Relaxed structures: Ge2N2O

Films of Ge2N2O with (010) faces were cut to different thicknesses. Each has the bulk's composition, and bare surfaces. The in-plane lattice was held at the bulk's, and all atoms relaxed.

The (010) surface of Ge2N2O (Cmc21), 5.8 Å film, relaxed in PBE (VASP):
20
Lattice="9.4321 0 0 0 5.1794 0 0 0 17.3452" pbc="T T F"
O 0 1.369 6.508
N 1.845 3.823 6.483
N 7.587 3.823 6.483
Ge 1.567 2.153 6.866
Ge 7.865 2.153 6.866
O 4.716 4.161 7.304
Ge 3.015 4.505 7.705
Ge 6.417 4.505 7.705
N 2.668 1.142 7.912
N 6.764 1.142 7.912
N 2.668 3.732 9.433
N 6.764 3.732 9.433
Ge 3.015 1.916 9.64
Ge 6.417 1.916 9.64
O 4.716 1.571 10.041
Ge 1.567 4.743 10.479
Ge 7.865 4.743 10.479
O 0 3.959 10.837
N 1.845 1.233 10.863
N 7.587 1.233 10.863

The (010) surface of Ge2N2O (Cmc21), 8.8 Å film, relaxed in PBE (VASP):
30
Lattice="9.4321 0 0 0 5.1794 0 0 0 20.2644" pbc="T T F"
O 0 1.384 6.448
N 1.853 3.833 6.476
N 7.579 3.833 6.476
Ge 1.546 2.174 6.865
Ge 7.886 2.174 6.865
O 4.716 4.268 7.222
Ge 3.015 4.513 7.709
Ge 6.417 4.513 7.709
N 2.609 1.142 7.938
N 6.823 1.142 7.938
N 2.788 3.767 9.435
N 6.644 3.767 9.435
Ge 3.049 1.949 9.576
Ge 6.383 1.949 9.576
O 4.716 1.462 10.002
O 0 4.052 10.262
Ge 1.667 4.539 10.688
Ge 7.766 4.539 10.688
N 1.928 1.177 10.83
N 7.504 1.177 10.83
N 2.107 3.731 12.326
N 7.325 3.731 12.326
Ge 1.701 1.923 12.556
Ge 7.731 1.923 12.556
O 0 1.678 13.043
Ge 3.17 4.764 13.399
Ge 6.262 4.764 13.399
N 2.863 1.243 13.789
N 6.569 1.243 13.789
O 4.716 3.974 13.816

The (010) surface of Ge2N2O (Cmc21), 11.7 Å film, relaxed in PBE (VASP):
40
Lattice="9.4321 0 0 0 5.1794 0 0 0 23.1836" pbc="T T F"
O 0 1.396 6.425
N 1.859 3.839 6.469
N 7.573 3.839 6.469
Ge 1.543 2.183 6.859
Ge 7.889 2.183 6.859
O 4.716 4.294 7.215
Ge 3.015 4.522 7.708
Ge 6.418 4.522 7.708
N 2.589 1.146 7.943
N 6.844 1.146 7.943
N 2.793 3.775 9.434
N 6.639 3.775 9.434
Ge 3.058 1.961 9.566
Ge 6.374 1.961 9.566
O 4.716 1.456 9.964
O 0 4.124 10.169
Ge 1.665 4.542 10.684
Ge 7.767 4.542 10.684
N 1.97 1.175 10.844
N 7.463 1.175 10.844
N 1.97 3.765 12.34
N 7.463 3.765 12.34
Ge 1.665 1.952 12.5
Ge 7.767 1.952 12.5
O 0 1.534 13.015
O 4.716 4.046 13.22
Ge 3.058 4.551 13.618
Ge 6.374 4.551 13.618
N 2.793 1.185 13.75
N 6.639 1.185 13.75
N 2.589 3.735 15.24
N 6.844 3.735 15.24
Ge 3.015 1.932 15.476
Ge 6.418 1.932 15.476
O 4.716 1.704 15.969
Ge 1.543 4.772 16.325
Ge 7.889 4.772 16.325
N 1.859 1.249 16.714
N 7.573 1.249 16.714
O 0 3.986 16.759
